Trigonal Mg2Zn3Se5 from first principles

Mg2Zn3Se5 was derived from Mg2Zn3S5 (R3m; itself made from ZnS by substitution) by replacing S by Se.

Method
The DFT code relaxed the cell in PBEsol, with the DFT code's soft PAW datasets, plane waves to 420 eV, Gaussian smearing of 0.02 eV. That geometry also served for the hybrid HSE06+D3(BJ)-ATM. A copy was also relaxed with the machine-learned potential MACE-MPA-0.

Computing times, on virtual CPUs of a shared Intel Xeon (Granite Rapids) server
Method | k-points | One run
PBEsol | 7×7×7 | 4.4 min on 1 CPU
r2SCAN | 7×7×7 | 4.5 min on 1 CPU
HSE06+D3(BJ)-ATM | 4×4×4 | 2.5 min on 4 CPUs
MACE-MPA-0 | n/a | under 1 s on 1 CPU
One run is the wall time to compute the 10-atom cell from scratch, at fixed geometry with those k-points, plus any analysis of its bands, orbitals and charges, which differs between methods.

Structure
The crystal is trigonal (R3m). Its primitive cell in POSCAR format:
Mg2Zn3Se5
1.0
-4.0556 0 0
2.0278 -3.5123 0
2.0278 1.1708 16.7124
Mg Se Zn
2 5 3
Direct
0.9375 0.4688 0.4063
0.4635 0.7317 0.1952
0.631 0.3155 0.9465
0.8356 0.9178 0.7534
0.0404 0.5202 0.5605
0.5658 0.7829 0.3488
0.0925 0.0462 0.1387
0.5334 0.2667 0.8
0.7384 0.8692 0.6076
0.9953 0.9976 0.9929

Mg has 4 Se at 2.52 to 2.58 Å; Zn has 4 Se at 2.44 to 2.47 Å.

Stability
At 0 K, MACE-MPA-0 finds no imaginary vibration in a supercell of 40 atoms.

Properties
Band gap (eV): PBEsol gives 1.50, HSE06+D3(BJ)-ATM gives 2.71
Formation energy (eV/atom): PBEsol gives −0.872, MACE-MPA-0 gives −0.929
Volume per atom (Å³): PBEsol gives 23.81, MACE-MPA-0 gives 25.11
Bulk modulus (GPa): MACE-MPA-0 gives 52
Harmonic-mean electron mass (m_e): PBEsol gives 0.124
Harmonic-mean hole mass (m_e): PBEsol gives 0.34

In PBEsol the gap is direct; the valence edge is mainly Se p; the conduction edge is mainly Zn s and Se s.